Relaxed structures: CaF2

Biaxial strain was applied to CaF2 in the (111) plane. Positive strain is tensile. The atoms and the rest of the lattice relaxed, so that the only stress is the imposed one.

CaF2 (Fm-3m), relaxed in LDA:
{"group": "Fm-3m", "cell": {"a": 5.326}, "sites": [["Ca", "4a", 0, 0, 0], ["F", "8c", 0.25, 0.25, 0.25]]}

CaF2 (Fm-3m), -1% biaxial strain in the (111) plane, relaxed in LDA:
{"group": "R-3m", "cell": {"a": 3.728, "c": 9.318}, "sites": [["Ca", "3a", 0, 0, 0], ["F", "6c", 0, 0, 0.249]]}

CaF2 (Fm-3m), -0.5% biaxial strain in the (111) plane, relaxed in LDA:
{"group": "R-3m", "cell": {"a": 3.747, "c": 9.271}, "sites": [["Ca", "3a", 0, 0, 0], ["F", "6c", 0, 0, 0.2495]]}

CaF2 (Fm-3m), +0.5% biaxial strain in the (111) plane, relaxed in LDA:
{"group": "R-3m", "cell": {"a": 3.785, "c": 9.181}, "sites": [["Ca", "3a", 0, 0, 0], ["F", "6c", 0, 0, 0.2505]]}

CaF2 (Fm-3m), +1% biaxial strain in the (111) plane, relaxed in LDA:
{"group": "R-3m", "cell": {"a": 3.804, "c": 9.136}, "sites": [["Ca", "3a", 0, 0, 0], ["F", "6c", 0, 0, 0.2511]]}

CaF2 (Fm-3m), +1% biaxial strain in the (111) plane, other dimensions held, relaxed in LDA:
{"group": "R-3m", "cell": {"a": 3.804, "c": 9.225}, "sites": [["Ca", "3a", 0, 0, 0], ["F", "6c", 0, 0, 0.2505]]}
